Tl3MnReO8 (Cm)

The starting structure is that of K3MoReO8 (R3m), with Mo replaced by Mn, and K replaced by Tl.

VASP relaxed the atoms and the lattice in PBE+U, with PBE PAW potentials (O, Mn_pv, Re, Tl_d), a 520 eV cutoff, Gaussian smearing of 0.05 eV, U = 3.9 eV on Mn d and 4×3×3 k-points along the computed cell's own vectors. r2SCAN was run once at that geometry, with no U, from the same starting spins. The spins are collinear and spin–orbit coupling is left out, so no moment has an orbital part. An atom's moment is the part within a sphere round it, so the atoms' moments needn't add up to the cell's. In a test, such moments on V to Ni lay typically 0.2 to 0.4 μB from measured ordered moments. In a test, a search of spin orders like the one below ended with antiparallel spins for three in four known antiferromagnets, and with parallel ones for seven in eight ferromagnets.

Computing times, on virtual CPUs of a shared server
Method | k-points | Work | Runs | Total CPU time
PBE+U (VASP) | 4×3×3 | 1 cell of 26 atoms, relaxed | 14 | 13 h
r2SCAN (VASP) | 4×3×3 | 1 cell of 26 atoms, fixed geometry | 1 | 2.4 h
A total includes any relaxation, mostly from another method's geometry, and further runs for band edges, spin states, other properties or references, whose cells and meshes can differ.

The PBE+U formation energy is against the pure elements, each relaxed by the same method but with no U on Mn. It includes the fitted corrections of Wang et al. (2021) that the Materials Project uses: −0.687 eV for each O and −1.668 eV for each Mn. In a test on known compounds, such values lay typically 0.05 eV per atom from measured enthalpies, and over 0.18 in one case of ten. It doesn't show whether the crystal is stable against other compounds.

The crystal is monoclinic (Cm). Its 26-atom cell in fractional coordinates:
a, b, c = 6.178, 8.429, 10.226 Å; α, β, γ = 67.05°, 90°, 90°
O 0 0.6952 0.8168
O 0.5 0.847 0.67
O 0.7186 0.2778 0.5144
O 0.2814 0.2778 0.5144
O 0.7679 0.2164 0.9901
O 0.2321 0.2164 0.9901
O 0 0.0212 0.7917
O 0.5 0.483 0.7311
O 0.5 0.1952 0.3168
O 0 0.347 0.17
O 0.2186 0.7778 0.0144
O 0.7814 0.7778 0.0144
O 0.2679 0.7164 0.4901
O 0.7321 0.7164 0.4901
O 0.5 0.5212 0.2917
O 0 0.983 0.2311
Mn 0 0.8155 0.9092
Mn 0.5 0.3155 0.4092
Re 0.5 0.6907 0.5959
Re 0 0.1907 0.0959
Tl 0.5 0.099 0.7802
Tl 0 0.3843 0.683
Tl 0 0.0151 0.5327
Tl 0 0.599 0.2802
Tl 0.5 0.8843 0.183
Tl 0.5 0.5151 0.0327

Spin moments in μB, in the same order of atoms:
PBE+U: −0.03 0.00 0.02 0.02 0.00 0.00 0.00 0.00 0.03 0.00 −0.02 −0.02 0.00 0.00 0.00 0.00 1.06 −1.06 0.00 0.00 0.01 0.00 −0.01 −0.01 0.00 0.01
r2SCAN: 0.01 0.00 0.00 0.00 0.00 0.00 0.03 0.00 −0.01 0.00 0.00 0.00 0.00 0.00 −0.03 0.00 0.90 −0.90 0.00 0.00 0.01 0.00 −0.01 −0.01 0.00 0.01

Property | Method and value
Net spin moment of the 26-atom cell | PBE+U gives 0.00 μB, r2SCAN gives 0.00 μB
Formation energy | PBE+U gives −1.551 eV/atom
Volume | PBE+U gives 18.86 Å³ per atom

In PBE+U the state given has antiparallel spins that cancel, and a gap at the computed k-points. Its spins started with sizes of 5 μB on Mn. The cell was doubled to hold this order. The crystal was first relaxed from a start with parallel spins, and two other patterns of signs were then tried at that geometry. The lower lay 5 meV per atom of Mn below the first state, so it was relaxed in its turn and is the one given. The first had parallel spins, with a net moment of 2.00 μB for this cell. So small a difference leaves the true order open. The relaxation kept the symmetry of the atoms and their starting spins. Any distortions of under 0.02 Å were then averaged out. The crystal started in the space group R3m and ended in Cm. That change may belong to this one state at 0 K, and need not be seen in a sample.